Relaxed structures: KTlInTaSe4

In KTlInTaSe4, every In atom was replaced by Li or Ag. Each began in the structure of KTlInTaSe4, and the atoms and the lattice relaxed within its symmetry.

KTlInTaSe4 (I222), relaxed in rev-vdW-DF2 (VASP):
{"group": "I222", "cell": {"a": 7.822, "b": 7.894, "c": 7.956}, "sites": [["In", "2d", 0, 0.5, 0], ["K", "2a", 0, 0, 0], ["Se", "8k", 0.187, 0.1768, 0.3333], ["Ta", "2c", 0, 0, 0.5], ["Tl", "2b", 0, 0.5, 0.5]]}

KTlInTaSe4 (I222), relaxed in r2SCAN+D3(BJ)-ATM (our DFT code):
{"group": "I222", "cell": {"a": 7.789, "b": 7.902, "c": 7.953}, "sites": [["In", "2d", 0, 0.5, 0], ["K", "2a", 0, 0, 0], ["Se", "8k", 0.1878, 0.1746, 0.3348], ["Ta", "2c", 0, 0, 0.5], ["Tl", "2b", 0, 0.5, 0.5]]}

KTlInTaSe4 (I222), relaxed in TM (VASP):
{"group": "I222", "cell": {"a": 7.736, "b": 7.828, "c": 7.837}, "sites": [["In", "2d", 0, 0.5, 0], ["K", "2a", 0, 0, 0], ["Se", "8k", 0.1899, 0.1768, 0.3326], ["Ta", "2c", 0, 0, 0.5], ["Tl", "2b", 0, 0.5, 0.5]]}

KTlInTaSe4 (I222), relaxed in HSE06 (our DFT code):
{"group": "I222", "cell": {"a": 7.899, "b": 8.002, "c": 8.14}, "sites": [["In", "2d", 0, 0.5, 0], ["K", "2a", 0, 0, 0], ["Se", "8k", 0.1835, 0.1732, 0.3382], ["Ta", "2c", 0, 0, 0.5], ["Tl", "2b", 0, 0.5, 0.5]]}

KLiTlTaSe4 (I222), unstable to distortion according to a learned potential, relaxed in PBEsol (our DFT code):
{"group": "I222", "cell": {"a": 6.72, "b": 7.929, "c": 8.033}, "sites": [["K", "2a", 0, 0, 0], ["Li", "2d", 0, 0.5, 0], ["Se", "8k", 0.2169, 0.1736, 0.3353], ["Ta", "2c", 0, 0, 0.5], ["Tl", "2b", 0, 0.5, 0.5]]}

KLiTlTaSe4 (I222), unstable to distortion according to a learned potential, relaxed in rev-vdW-DF2 (VASP):
{"group": "I222", "cell": {"a": 6.757, "b": 8.025, "c": 8.098}, "sites": [["K", "2a", 0, 0, 0], ["Li", "2d", 0, 0.5, 0], ["Se", "8k", 0.2186, 0.1717, 0.3354], ["Ta", "2c", 0, 0, 0.5], ["Tl", "2b", 0, 0.5, 0.5]]}

KLiTlTaSe4 (I222), unstable to distortion according to a learned potential, relaxed in TM (VASP):
{"group": "I222", "cell": {"a": 6.698, "b": 7.965, "c": 8.018}, "sites": [["K", "2a", 0, 0, 0], ["Li", "2d", 0, 0.5, 0], ["Se", "8k", 0.2202, 0.1716, 0.3347], ["Ta", "2c", 0, 0, 0.5], ["Tl", "2b", 0, 0.5, 0.5]]}

KLiTlTaSe4 (I222), unstable to distortion according to a learned potential, relaxed in HSE06 (our DFT code):
{"group": "I222", "cell": {"a": 6.832, "b": 8.091, "c": 8.274}, "sites": [["K", "2a", 0, 0, 0], ["Li", "2d", 0, 0.5, 0], ["Se", "8k", 0.2144, 0.1694, 0.3403], ["Ta", "2c", 0, 0, 0.5], ["Tl", "2b", 0, 0.5, 0.5]]}

KTlAgTaSe4 (I222), unstable to distortion according to a learned potential, relaxed in PBEsol (our DFT code):
{"group": "I222", "cell": {"a": 6.459, "b": 7.993, "c": 8.131}, "sites": [["Ag", "2d", 0, 0.5, 0], ["K", "2a", 0, 0, 0], ["Se", "8k", 0.2185, 0.176, 0.332], ["Ta", "2c", 0, 0, 0.5], ["Tl", "2b", 0, 0.5, 0.5]]}

KTlAgTaSe4 (I222), unstable to distortion according to a learned potential, relaxed in rev-vdW-DF2 (VASP):
{"group": "I222", "cell": {"a": 6.566, "b": 8.069, "c": 8.176}, "sites": [["Ag", "2d", 0, 0.5, 0], ["K", "2a", 0, 0, 0], ["Se", "8k", 0.2159, 0.1756, 0.3313], ["Ta", "2c", 0, 0, 0.5], ["Tl", "2b", 0, 0.5, 0.5]]}

KTlAgTaSe4 (I222), unstable to distortion according to a learned potential, relaxed in r2SCAN+D3(BJ)-ATM (our DFT code):
{"group": "I222", "cell": {"a": 6.591, "b": 8.07, "c": 8.168}, "sites": [["Ag", "2d", 0, 0.5, 0], ["K", "2a", 0, 0, 0], ["Se", "8k", 0.2144, 0.1739, 0.3329], ["Ta", "2c", 0, 0, 0.5], ["Tl", "2b", 0, 0.5, 0.5]]}

KTlAgTaSe4 (I222), unstable to distortion according to a learned potential, relaxed in TM (VASP):
{"group": "I222", "cell": {"a": 6.529, "b": 8.015, "c": 8.06}, "sites": [["Ag", "2d", 0, 0.5, 0], ["K", "2a", 0, 0, 0], ["Se", "8k", 0.2165, 0.1761, 0.3301], ["Ta", "2c", 0, 0, 0.5], ["Tl", "2b", 0, 0.5, 0.5]]}

KTlAgTaSe4 (I222), unstable to distortion according to a learned potential, relaxed in HSE06 (our DFT code):
{"group": "I222", "cell": {"a": 6.682, "b": 8.131, "c": 8.371}, "sites": [["Ag", "2d", 0, 0.5, 0], ["K", "2a", 0, 0, 0], ["Se", "8k", 0.211, 0.1728, 0.3373], ["Ta", "2c", 0, 0, 0.5], ["Tl", "2b", 0, 0.5, 0.5]]}

KTlAgTaSe4 (I222), held on the lattice of KTlInTaSe4, relaxed in r2SCAN (our DFT code):
{"group": "I222", "cell": {"a": 7.846, "b": 7.964, "c": 8.055}, "sites": [["Ag", "2d", 0, 0.5, 0], ["K", "2a", 0, 0, 0], ["Se", "8k", 0.192, 0.1724, 0.3372], ["Ta", "2c", 0, 0, 0.5], ["Tl", "2b", 0, 0.5, 0.5]]}

KTlAgTaSe4 (I222), held on the lattice of KTlInTaSe4, relaxed in PBEsol (our DFT code):
{"group": "I222", "cell": {"a": 7.725, "b": 7.807, "c": 7.898}, "sites": [["Ag", "2d", 0, 0.5, 0], ["K", "2a", 0, 0, 0], ["Se", "8k", 0.1971, 0.1757, 0.3364], ["Ta", "2c", 0, 0, 0.5], ["Tl", "2b", 0, 0.5, 0.5]]}

KTlAgTaSe4 (I222), held on the lattice of KTlInTaSe4, relaxed in rev-vdW-DF2 (VASP):
{"group": "I222", "cell": {"a": 7.822, "b": 7.895, "c": 7.956}, "sites": [["Ag", "2d", 0, 0.5, 0], ["K", "2a", 0, 0, 0], ["Se", "8k", 0.1947, 0.175, 0.3346], ["Ta", "2c", 0, 0, 0.5], ["Tl", "2b", 0, 0.5, 0.5]]}

KTlAgTaSe4 (I222), held on the lattice of KTlInTaSe4, relaxed in TM (VASP):
{"group": "I222", "cell": {"a": 7.736, "b": 7.827, "c": 7.836}, "sites": [["Ag", "2d", 0, 0.5, 0], ["K", "2a", 0, 0, 0], ["Se", "8k", 0.1964, 0.1754, 0.3334], ["Ta", "2c", 0, 0, 0.5], ["Tl", "2b", 0, 0.5, 0.5]]}

KTlAgTaSe4 (I222), held on the lattice of KTlInTaSe4, relaxed in HSE06 (our DFT code):
{"group": "I222", "cell": {"a": 7.897, "b": 8.002, "c": 8.141}, "sites": [["Ag", "2d", 0, 0.5, 0], ["K", "2a", 0, 0, 0], ["Se", "8k", 0.1889, 0.1723, 0.339], ["Ta", "2c", 0, 0, 0.5], ["Tl", "2b", 0, 0.5, 0.5]]}
